LuTaN2O (Fmmm)

This crystal was modelled from LaTaN2O (C2/m) by replacing La by Lu.

Method
VASP relaxed the cell in r2SCAN, with PBE PAW potentials (N, O, Lu, Ta_pv), a 520 eV cutoff, Gaussian smearing of 0.02 eV. A copy was also relaxed with the hybrid HSE06 (VASP), PBEsol (VASP) and the machine-learned potential MACE-MPA-0.

Computing times, on virtual CPUs of a shared Intel Xeon server
Method | k-points | One run
r2SCAN (VASP) | 6×6×6 | 2.2 min on 4 CPUs
PBEsol (VASP) | 6×6×6 | 3.3 min on 1 CPU
HSE06 (VASP) | 3×3×3 | 11 min on 16 CPUs
MACE-MPA-0 | n/a | under 1 s on 1 CPU
One run is the wall time to compute the 10-atom cell from scratch, at fixed geometry with those k-points, plus any analysis of its bands, orbitals and charges, which differs between methods. Semilocal runs correct the energies, forces and stresses of HSE06 (VASP) for a coarse k-mesh, and a single run's time leaves them out.

A machine-learned potential finds that this structure, once disturbed, distorts and gains at least 103 meV per atom. Optical values are for the mean permittivity over polarisations, from direct transitions, broadened by 0.1 eV or more, and lack excitons, local fields and phonons. They have a k-mesh of their own (12×12×12), which can leave them a few per cent off. For HSE06 they come from its own bands, often on a coarser mesh. The onset of absorption is not the band gap. In tests on known crystals, it was typically 23% too low in PBEsol and 8% too low in r2SCAN, but 9% too high with the hybrid HSE06. In tests on transparent crystals, the index at 589 nm was typically 11% too high in PBEsol and 6% too high in r2SCAN, and 3 or 4% off with the hybrid HSE06. The HSE06 k-mesh is coarse, which can put its gap about 0.05 eV off.

Structure
Orthorhombic, Fmmm (No. 69), with a = 7.666 Å, b = 7.734 Å, c = 8.133 Å
N 8f (1/4, 1/4, 1/4), 8g (0.167, 0, 0)
O 8h (0, 0.336, 0)
Lu 8i (0, 0, 0.242)
Ta 8e (1/4, 1/4, 0)

Lu has 6 N at 2.35 to 2.72 and 2 O at 2.45 Å; Ta has 4 N at 2.03 to 2.04 and 2 O at 2.03 Å.

Properties
Property | r2SCAN | HSE06 | PBEsol | MACE-MPA-0
Band gap (eV) | 1.16 | 1.75 | 0.73 | n/a
Formation energy (eV/atom) | −2.077 | −1.934 | −1.918 | −1.902
Volume per atom (Å³) | 12.05 | 12.00 | 11.89 | 12.25
Onset of strong absorption (10 per μm), in eV | 1.98 | 2.44 | 1.67 | n/a
Reflectance at 589 nm (%) | 31.8 | 27.5 | 33.4 | n/a
Refractive index at 589 nm | 3.48 | 3.20 | 3.58 | n/a

In r2SCAN the gap is indirect; the valence edge is mainly N p; the conduction edge is mainly Ta d.

Stability
At 0 K, MACE-MPA-0 finds it unstable, with imaginary vibration at the zone centre (down to 228i cm⁻¹).